Orthorhombic Fe3CoNi from first principles

Fe3CoNi was derived from Fe3Co2 (Fmmm; itself made from Fe by substitution) by replacing 50% of the Co by Ni in an ordered pattern.

We optimised the atoms and lattice with plane-wave PBEsol, keeping the symmetry. For comparison we relaxed it with the hybrid HSE06.

Computing times, on virtual CPUs of a shared AMD EPYC server
Method | k-points | One run
PBEsol | 11×8×8 | 86 s on 2 CPUs
r2SCAN | 11×8×8 | 74 s on 2 CPUs
HSE06 | 10×8×8 | 2.7 min on 16 CPUs
PBEsol+DMFT (w2dynamics) | 12×10×10 | not given
One run is the wall time to compute the 10-atom cell from scratch, at fixed geometry with those k-points, plus any analysis of its bands, orbitals and charges, which differs between methods. DMFT's k-points and times are for primitive cells, which can have fewer atoms, and one run covers its bands and all the iterations of its loop.

HSE06 tends to make a metal's bands too wide and its moments too large, so a GGA is often nearer to measurement. Bulk Fe3CoNi was computed with parallel spins. At its relaxed geometry under PBEsol, the lower of two antiparallel starts ends about 40 meV per magnetic atom higher, and no other order was tried.

Property | PBEsol | HSE06
Formation energy (eV/atom) | 0.042 | −0.162
Spin moment per atom (μB) | 1.94 | 2.37
Volume per atom (Å³) | 10.92 | 12.05
Bulk modulus (GPa) | 200 | n/a

It has no band gap in PBEsol, and the states at the Fermi level are mainly Fe d, Co d and Ni d. It has none in HSE06 either. Dynamical mean-field theory (PBEsol+DMFT in w2dynamics; U = 7.3 eV and J = 0.88 eV on Co d; U = 6.6 eV and J = 0.82 eV on Fe d; U = 8.5 eV and J = 0.93 eV on Ni d) describes the paramagnet at 600 K. Such results depend on U and J. The paramagnet is a bad metal, in which d electrons of Fe scatter too strongly to form quasiparticles, so it has no mass enhancement. It has unscreened d moments of up to 2.0 μB.

At 0 K, PBEsol finds no imaginary vibration at the zone centre, though the machine-learned potential PET-OMat-S finds it unstable, with imaginary vibration in a supercell of 80 atoms (down to 73i cm⁻¹). In PBEsol it is unstable against its elements.

The crystal is orthorhombic (Cmcm). Its primitive cell in JSON:
{"lattice_angstrom": [[-2.9209, 0.0, 0.0], [0.0, 3.8925, 0.0], [0.0, 1.9462, -9.6065]], "species": ["Fe", "Fe", "Fe", "Fe", "Fe", "Fe", "Ni", "Ni", "Co", "Co"], "fractional": [[0.0, 0.6996, 0.6009], [0.5, 0.1985, 0.6029], [0.5, 0.8004, 0.3991], [0.0, 0.3015, 0.3971], [0.0, 0.4982, 0.0036], [0.5, 0.0018, 0.9964], [0.0, 0.9007, 0.1986], [0.5, 0.5993, 0.8014], [0.5, 0.4009, 0.1983], [0.0, 0.0991, 0.8017]]}